Relaxed structures: Fe6Co4PtNi

The amount of Ir in Fe6Co4PtNi was varied, by putting it in place of one Co atom (site 1 of 4) in cells of 24 and 12 atoms. In each cell the atoms and the lattice relaxed.

Fe6Co4PtNi (P4mm), spin-polarized, relaxed in PBEsol:
{"group": "P4mm", "cell": {"a": 2.742, "c": 18.234}, "sites": [["Co", "1b", 0.5, 0.5, 0.0759], ["Co", "1b", 0.5, 0.5, 0.2324], ["Co", "1b", 0.5, 0.5, 0.7601], ["Co", "1b", 0.5, 0.5, 0.9179], ["Fe", "1a", 0, 0, 0.1552], ["Fe", "1a", 0, 0, 0.3148], ["Fe", "1a", 0, 0, 0.5133], ["Fe", "1a", 0, 0, 0.6808], ["Fe", "1a", 0, 0, 0.8389], ["Fe", "1a", 0, 0, 0.997], ["Ni", "1b", 0.5, 0.5, 0.5998], ["Pt", "1b", 0.5, 0.5, 0.4138]]}

Ir substituting for Co (site 1 of 4) in Fe6Co4PtNi (P4mm), 12.5% Ir, spin-polarized, relaxed in r2SCAN:
24
Lattice="-2.8181 2.8181 0 -2.8181 -2.8181 0 2.8181 0 18.2775" pbc="T T T"
Ir -1.409 -1.409 1.391
Co -1.409 1.409 1.391
Fe -2.818 0 2.947
Fe 0 0 2.947
Co -1.409 -1.409 4.367
Co -1.409 1.409 4.368
Fe -2.818 0 5.818
Fe 0 0 5.818
Pt -1.409 -1.409 7.567
Pt -1.409 1.409 7.562
Fe -2.818 0 9.388
Fe 0 0 9.388
Ni -1.409 -1.409 11.019
Ni -1.409 1.409 11.016
Fe -2.818 0 12.403
Fe 0 0 12.403
Co -1.409 -1.409 13.827
Co -1.409 1.409 13.824
Fe -2.818 0 15.263
Fe 0 0 15.263
Co -1.409 -1.409 16.7
Co -1.409 1.409 16.699
Fe -2.818 0 18.12
Fe 0 0 18.12

Ir substituting for Co (site 1 of 4) in Fe6Co4PtNi (P4mm), 12.5% Ir, spin-polarized, relaxed in PBEsol:
24
Lattice="-2.7601 2.7601 0 -2.7601 -2.7601 0 2.7601 0 18.3271" pbc="T T T"
Ir -1.38 -1.38 1.394
Co -1.38 1.38 1.399
Fe -2.76 0 2.968
Fe 0 0 2.968
Co -1.38 -1.38 4.363
Co -1.38 1.38 4.366
Fe -2.76 0 5.851
Fe 0 0 5.851
Pt -1.38 -1.38 7.641
Pt -1.38 1.38 7.636
Fe -2.76 0 9.44
Fe 0 0 9.44
Ni -1.38 -1.38 11.003
Ni -1.38 1.38 11.004
Fe -2.76 0 12.442
Fe 0 0 12.442
Co -1.38 -1.38 13.866
Co -1.38 1.38 13.865
Fe -2.76 0 15.293
Fe 0 0 15.293
Co -1.38 -1.38 16.718
Co -1.38 1.38 16.719
Fe -2.76 0 18.146
Fe 0 0 18.146

Ir substituting for Co (site 1 of 4) in Fe6Co4PtNi (P4mm), 25% Ir, spin-polarized, relaxed in r2SCAN:
12
Lattice="2.8301 0 0 0 2.8301 0 0 0 18.379" pbc="T T T"
Ir 1.415 1.415 1.398
Fe 0 0 3.041
Co 1.415 1.415 4.455
Fe 0 0 5.901
Pt 1.415 1.415 7.638
Fe 0 0 9.453
Ni 1.415 1.415 11.075
Fe 0 0 12.453
Co 1.415 1.415 13.87
Fe 0 0 15.301
Co 1.415 1.415 16.737
Fe 0 0 18.143

Ir substituting for Co (site 1 of 4) in Fe6Co4PtNi (P4mm), 25% Ir, spin-polarized, relaxed in PBEsol (doubtful: it relaxed to a cell whose proportions differ from the given one's by over 8%):
12
Lattice="2.6678 0 0 0 2.6678 0 0 0 19.6302" pbc="T T T"
Ir 1.334 1.334 1.512
Fe 0 0 3.295
Co 1.334 1.334 4.817
Fe 0 0 6.348
Pt 1.334 1.334 8.22
Fe 0 0 10.084
Ni 1.334 1.334 11.715
Fe 0 0 13.309
Co 1.334 1.334 14.843
Fe 0 0 16.32
Co 1.334 1.334 17.779
Fe 0 0 19.353
